Computed properties of Zr8N3O2 (C2/m)

The starting structure is a calculated one from the Alexandria database (agm005637498).

Structure relaxed by r2SCAN in our DFT code. Also run on that structure: the hybrid HSE06 (our DFT code). Relaxed separately: PBEsol (our DFT code) and the machine-learned potential SevenNet-l3i5.

Computing times, on virtual CPUs of a shared AMD EPYC server
Method | k-points | One run
r2SCAN (our DFT code) | 6×6×6 | 1.9 min on 1 CPU
r2SCAN (VASP) | 6×6×6 | not given
PBEsol (our DFT code) | 6×6×6 | 80 s on 1 CPU
r2SCAN+D3(BJ)-ATM (our DFT code) | 6×6×6 | 1.7 min on 1 CPU
HSE06 (our DFT code) | 6×6×6 | 71 s on 8 CPUs
HISS (our DFT code) | 6×6×6 | 94 s on 8 CPUs
SevenNet-l3i5 | n/a | under 1 s on 1 CPU
One run is the wall time to compute the 13-atom cell from scratch, at fixed geometry with those k-points, plus any analysis of its bands, orbitals and charges, which differs between methods.

HSE06 tends to make a metal's bands too wide and its moments too large, so a GGA is often nearer to measurement. The density of states is a broadened average over interpolated bands, and can be 20% or more from the value at the Fermi level itself.

The crystal is monoclinic (C2/m). Its primitive cell in extended XYZ format, in Å:
13
Lattice="5.2456 -3.2671 0.0014 5.2456 3.2671 0.0014 -0.0719 0 5.6251" pbc="T T T"
N 0 0 0
N 5.21 -1.651 2.814
N 5.21 1.651 2.814
O 2.642 0 5.596
O 7.778 0 0.032
Zr 1.224 0 3.78
Zr 9.195 0 1.847
Zr 3.951 0 1.879
Zr 6.468 0 3.749
Zr 6.537 -1.67 0.951
Zr 3.882 1.67 4.677
Zr 3.882 -1.67 4.677
Zr 6.537 1.67 0.951

At 0 K, PBEsol finds no imaginary vibration at the zone centre.

Property | r2SCAN | HSE06 | PBEsol | SevenNet-l3i5
Formation energy (eV/atom) | −1.809 | n/a | −1.780 | −1.597
Volume per atom (Å³) | 14.83 | n/a | 14.45 | 14.66
Bulk modulus (GPa) | n/a | n/a | 191 | 186
Density of states within 0.4 eV of E_F (states/eV per atom) | 0.48 | 0.37 | 0.52 | n/a
Shear modulus (GPa) | n/a | n/a | 108 | 69
Debye temperature from elasticity (K) | n/a | n/a | 529 | 429
Highest phonon at Γ (cm⁻¹) | n/a | n/a | 561 | 555

It has no band gap in r2SCAN, and the states at the Fermi level are mainly Zr d. It has none in HSE06 or HISS either.